Relaxed structures: RuO2

Films of RuO2 with (100) faces were cut to different thicknesses. Each has the bulk's composition, and bare surfaces. The in-plane lattice was held at the bulk's, and all atoms relaxed.

The (100) surface of RuO2 (P42/mnm), 4.5 Å film, relaxed in PBEsol (VASP):
6
Lattice="4.4662 0 0 0 3.0936 0 0 0 16.9649" pbc="T T F"
O 1.42 0 6.503
Ru 2.056 1.547 7.373
O 3.223 0 8.026
O 0.99 1.547 8.939
Ru 4.289 0 9.592
O 3.653 1.547 10.462

The (100) surface of RuO2 (P42/mnm), 6.7 Å film, relaxed in PBEsol (VASP):
9
Lattice="4.4662 0 0 0 3.0936 0 0 0 19.1979" pbc="T T F"
O 1.611 0 6.417
Ru 2.171 1.547 7.358
O 3.153 0 8.18
O 0.875 1.547 8.739
Ru 0 0 9.599
O 3.591 1.547 10.459
O 1.313 0 11.018
Ru 2.295 1.547 11.84
O 2.856 0 12.781

The (100) surface of RuO2 (P42/mnm), 8.9 Å film, relaxed in PBEsol (VASP):
12
Lattice="4.4662 0 0 0 3.0936 0 0 0 21.4309" pbc="T T F"
O 1.597 0 6.397
Ru 2.128 1.547 7.355
O 3.107 0 8.185
O 0.827 1.547 8.726
Ru 4.426 0 9.586
O 3.547 1.547 10.452
O 1.314 0 10.979
Ru 2.193 1.547 11.845
O 3.06 0 12.705
O 0.874 1.547 13.246
Ru 4.361 0 14.076
O 3.83 1.547 15.034

The (100) surface of RuO2 (P42/mnm), 11.2 Å film, relaxed in PBEsol (VASP):
15
Lattice="4.4662 0 0 0 3.0936 0 0 0 23.664" pbc="T T F"
O 1.644 0 6.391
Ru 2.173 1.547 7.353
O 3.144 0 8.186
O 0.87 1.547 8.719
Ru 0.011 0 9.588
O 3.592 1.547 10.451
O 1.36 0 10.973
Ru 2.233 1.547 11.832
O 3.106 0 12.691
O 0.874 1.547 13.213
Ru 4.455 0 14.076
O 3.597 1.547 14.945
O 1.323 0 15.478
Ru 2.293 1.547 16.311
O 2.823 0 17.273
